Relaxed structures: SrRh2SiAs

One point defect at a time was put into SrRh2SiAs: Si vacancy; Si-on-Rh antisite; H interstitial. The perfect cell has 25 atoms. Its lattice was held, and the atoms relaxed.

A neutral Si vacancy in SrRh2SiAs (I4mm), 25-atom cell, relaxed in r2SCAN:
{"group": "I4", "cell": {"a": 9.25, "c": 10.789}, "sites": [["As", "2a", 0, 0, 0.0308], ["As", "8c", 0.099, 0.7007, 0.5304], ["Rh", "4b", 0, 0.5, 0.1555], ["Rh", "8c", 0.097, 0.2007, 0.1568], ["Rh", "8c", 0.1041, 0.2059, 0.646], ["Si", "8c", 0.1036, 0.699, 0.258], ["Sr", "2a", 0, 0, 0.4017], ["Sr", "8c", 0.0973, 0.7067, 0.8989]]}

A neutral Si vacancy in SrRh2SiAs (I4mm), 25-atom cell, relaxed in PBEsol:
{"group": "I4", "cell": {"a": 9.188, "c": 10.575}, "sites": [["As", "2a", 0, 0, 0.0302], ["As", "8c", 0.0991, 0.7001, 0.5269], ["Rh", "4b", 0, 0.5, 0.1545], ["Rh", "8c", 0.0975, 0.2012, 0.1569], ["Rh", "8c", 0.1031, 0.204, 0.6459], ["Si", "8c", 0.1037, 0.6983, 0.2625], ["Sr", "2a", 0, 0, 0.4014], ["Sr", "8c", 0.0973, 0.7079, 0.8987]]}

A neutral Si-on-Rh antisite in SrRh2SiAs (I4mm), 25-atom cell, relaxed in r2SCAN:
25
Lattice="-2.0683 6.2048 5.3946 -6.2048 -2.0683 5.3946 6.2048 2.0683 5.3946" pbc="T T T"
Rh -2.028 0.029 2.642
Rh -0.011 2.102 2.703
As 0 0 4.039
Sr 2.07 2.04 5.39
Sr -2.102 2.055 5.392
Si -0.069 4.116 6.844
Si 4.205 4.157 6.844
Si 0 0 6.92
Si -4.162 -0.009 6.976
Si -4.111 4.146 6.976
Rh -2.091 -0.028 8.038
Rh -0.033 2.054 8.027
Si 2.068 4.137 7.973
Rh -0.04 6.176 8.037
Rh -4.137 2.068 8.093
Rh -2.057 4.103 8.097
As 2.065 2.108 9.415
As 2.071 6.165 9.415
As -2.054 2.044 9.465
As -6.219 2.092 9.465
Sr 0 0 10.769
Sr 0.034 4.15 10.787
Sr -4.138 4.165 10.784
Rh -2.035 4.151 13.422
Rh 0.023 6.233 13.432

A neutral Si-on-Rh antisite in SrRh2SiAs (I4mm), 25-atom cell, relaxed in PBEsol:
25
Lattice="-2.0544 6.1632 5.2877 -6.1632 -2.0544 5.2877 6.1632 2.0544 5.2877" pbc="T T T"
Rh -2.028 0.025 2.603
Rh -0.009 2.085 2.647
As 0 0 3.981
Sr -2.079 2.04 5.287
Sr 2.049 2.04 5.285
Si 0 0 6.742
Si -0.069 4.091 6.674
Si 4.178 4.126 6.674
Si -4.133 -0.012 6.768
Si -4.085 4.121 6.768
Si 2.054 4.109 7.834
Rh -2.079 -0.027 7.881
Rh -0.017 2.043 7.884
Rh -4.109 2.054 7.919
Rh -2.045 4.078 7.934
Rh -0.026 6.138 7.891
As -2.042 2.029 9.29
As -6.175 2.08 9.29
As 2.054 2.066 9.29
As 2.055 6.152 9.29
Sr 0 0 10.564
Sr -4.103 4.123 10.573
Sr 0.025 4.123 10.575
Rh -2.038 4.121 13.172
Rh 0.024 6.19 13.169

A neutral H interstitial in SrRh2SiAs (I4mm), 25-atom cell, relaxed in r2SCAN:
26
Lattice="-2.0683 6.2048 5.3946 -6.2048 -2.0683 5.3946 6.2048 2.0683 5.3946" pbc="T T T"
Rh -2.09 0.066 2.607
Rh -0.009 2.153 2.625
As -0.004 0.07 3.966
Sr -2.071 2.075 5.347
Sr 2.055 2.145 5.35
H -1.807 4.221 6.282
Si 0.072 4.228 6.836
Si -4.147 0.074 6.87
Si -0.013 0.077 6.904
Si -4.227 4.205 6.859
Si 4.127 4.224 6.897
Rh -2.075 4.213 7.917
Rh -2.081 0.076 8.02
Rh -4.163 2.148 8.008
Rh 0.002 2.165 8.004
Rh 2.082 4.217 8.047
Rh 0.011 6.279 8.016
As -6.213 2.144 9.445
As 2.058 2.148 9.436
As -2.09 2.157 9.371
As 2.061 6.288 9.446
Sr -0.032 0.153 10.744
Sr -4.114 4.22 10.729
Sr -0.041 4.215 10.731
Rh -2.079 4.217 13.435
Rh -0.033 6.284 13.445

A neutral H interstitial in SrRh2SiAs (I4mm), 25-atom cell, relaxed in PBEsol:
26
Lattice="-2.0544 6.1632 5.2877 -6.1632 -2.0544 5.2877 6.1632 2.0544 5.2877" pbc="T T T"
Rh -2.065 0.069 2.562
Rh -0.006 2.139 2.58
As 0 0.076 3.934
Sr -2.055 2.06 5.244
Sr 2.048 2.133 5.249
H -1.933 4.189 6.135
Si -4.113 0.077 6.701
Si -0.007 0.076 6.704
Si -4.183 4.177 6.683
Si 0.068 4.199 6.675
Si 4.105 4.193 6.7
Rh -2.058 4.186 7.793
Rh -2.058 0.074 7.868
Rh -4.128 2.135 7.867
Rh 0.001 2.145 7.851
Rh 2.075 4.189 7.889
Rh 0.013 6.238 7.871
As -2.067 2.136 9.228
As -6.175 2.132 9.279
As 2.05 2.133 9.262
As 2.058 6.245 9.281
Sr -0.015 0.152 10.533
Sr -4.093 4.193 10.521
Sr -0.024 4.184 10.522
Rh -2.06 4.188 13.16
Rh -0.028 6.241 13.176
